Computed properties of YbTiWO6 (P4mm)

This crystal was built from YbHfWO6 (Pmm2; itself made from EuTa2O6 by substitution) by replacing Hf by Ti.

VASP relaxed the cell in PBEsol, with PBE PAW potentials (O, Ti_sv, Yb_2, W_sv), a 520 eV cutoff, Gaussian smearing of 0.1 eV. That geometry also served for r2SCAN (our DFT code) and PBE (our DFT code). A copy was also relaxed with the machine-learned potential PET-OMat-S.

Computing times, on virtual CPUs of a shared Intel Xeon (Granite Rapids) server
Method | k-points | One run
PBEsol (VASP) | 9×9×4 | not given
PBE (our DFT code) | 9×9×4 | 4.1 min on 1 CPU
r2SCAN (our DFT code) | 9×9×4 | 4.6 min on 1 CPU
PET-OMat-S | n/a | under 1 s on 1 CPU
One run is the wall time to compute the 9-atom cell from scratch, at fixed geometry with those k-points, plus any analysis of its bands, orbitals and charges, which differs between methods.

A machine-learned potential finds that this structure, once disturbed, distorts and gains at least 105 meV per atom. The density of states is a broadened average over interpolated bands, and can be 20% or more from the value at the Fermi level itself. Spin-orbit coupling is left out of the properties listed below, though the crystal holds W. PBEsol: The 4f electrons are frozen in the core as in Yb2+, so there are no 4f levels or moments. PBEsol (VASP): With the Yb_2 pseudopotential, volumes can be far from those in all-electron runs with the same functional: YbO's is 5% smaller and YbF2's over 10% smaller, while YbS's is 4% larger.

The crystal is tetragonal, P4mm (No. 99), with a = 3.804 Å, c = 7.754 Å. Its sites are O 2c (0, 1/2, 0.218), 2c (0, 1/2, 0.756), 1b (1/2, 1/2, 0.505), 1b (1/2, 1/2, 0.988); Yb 1a (0, 0, 0.049); Ti 1b (1/2, 1/2, 0.265); W 1b (1/2, 1/2, 0.746).

Property | Method and value
Band gap (eV) | PBEsol gives 0.10, r2SCAN gives 0.00, PBE gives 0.00
Formation energy (eV/atom) | PBEsol gives −2.894
Volume per atom (Å³) | PBEsol gives 12.47, PET-OMat-S gives 13.10
Density of states at E_F (states/eV per atom) | r2SCAN gives 0.67, PBE gives 0.62

In our DFT code, PBEsol gives a band gap of 0.00 eV.

At 0 K, PET-OMat-S finds it unstable, with imaginary vibration at the zone centre (down to 88i cm⁻¹).